Trigonal KY2NbO6 from first principles

KY2NbO6 was derived from LiLa2NbO6 (R3) by replacing La by Lu, then replacing Li by K, then replacing Lu by Y.

r2SCAN: meta-GGA DFT (our DFT code), gave the structure
HSE06: hybrid DFT (our DFT code), at the r2SCAN geometry
PBEsol: plane-wave DFT (our DFT code), relaxed for itself
MACE-MPA-0: machine-learned potential, relaxed for itself

Computing times, on virtual CPUs of a shared AMD EPYC server
Method | k-points | One run
r2SCAN (our DFT code) | 5×5×5 | 47 s on 1 CPU
PBEsol (our DFT code) | 5×5×5 | 32 s on 1 CPU
r2SCAN+D3(BJ) (our DFT code) | 5×5×5 | 74 s on 1 CPU
OFR2 (VASP) | 5×5×5 | not given
HSE06 (our DFT code) | 3×3×3 | 41 s on 1 CPU
DD-RSH-CAM (our DFT code) | 3×3×3 | 55 s on 1 CPU
HSE06+BSE (VASP) | 5×5×5 | not given
MACE-MPA-0 | n/a | under 1 s on 1 CPU
One run is the wall time to compute the 10-atom cell from scratch, at fixed geometry with those k-points, plus any analysis of its bands, orbitals and charges, which differs between methods. One run of DD-RSH-CAM (our DFT code) leaves out the run for its permittivity. The time of a method with +BSE in its name includes its semilocal bands and screening, but not the run whose gap it borrows.

The crystal is trigonal (R3). Its primitive cell in extended XYZ format, in Å:
10
Lattice="2.8728 1.6586 5.13 -2.8728 1.6586 5.13 0 -3.3172 5.13" pbc="T T T"
K 0 0 14.991
O -1.455 0.368 9.264
O 0.409 -1.444 9.264
O 1.046 1.076 9.264
O -0.865 -1.522 6.953
O 1.751 0.012 6.953
O -0.886 1.51 6.953
Nb 0 0 7.87
Y 0 0 3.128
Y 0 0 10.977

K has 3 O at 2.54 Å; Y has 6 O at 2.17 to 2.38 Å; Nb has 6 O at 1.98 to 2.05 Å.

At 0 K, r2SCAN finds no imaginary vibration at the zone centre.

Property | Method and value
Band gap (eV) | r2SCAN gives 4.15, HSE06 gives 5.28, PBEsol gives 3.72
Formation energy (eV/atom) | r2SCAN gives −3.255, PBEsol gives −3.055, MACE-MPA-0 gives −3.089
Volume per atom (Å³) | r2SCAN gives 14.67, PBEsol gives 14.43, MACE-MPA-0 gives 15.24
Mean static permittivity | r2SCAN gives 14.6, PBEsol gives 15.3
Bulk modulus (GPa) | PBEsol gives 114, MACE-MPA-0 gives 99
Harmonic-mean electron mass (m_e) | PBEsol gives 3.646

In r2SCAN the gap is indirect; the valence edge is mainly O p; the conduction edge is mainly Nb d. The hybrid DD-RSH-CAM in our DFT code disagrees on the band gap, giving 6.90 eV. Excitons were added by the Bethe-Salpeter equation (HSE06+BSE, in VASP), on PBEsol bands moved rigidly to the gap of HSE06. In tests, such excitons' binding energies lay up to 35% above those of published calculations. The ions are held still. In a polar crystal their screening weakens the real binding, at times severalfold if it is well under 1 eV. The equation's k-mesh and limited bands can put its refractive index 5% off, or 10% near the absorption edge. HSE06's gap is often 1 to 3 eV too narrow in a wide-gap crystal, and about 1 eV in a thin film, which puts the excitons too low by as much, and an index up to 15% too high. In HSE06+BSE, the lowest direct exciton's binding energy is 1.37 eV, the lowest bright exciton's energy is 4.34 eV and the mean refractive index at 589 nm is 2.09. The binding energy counts from the smallest direct gap, and that exciton is dark or weak.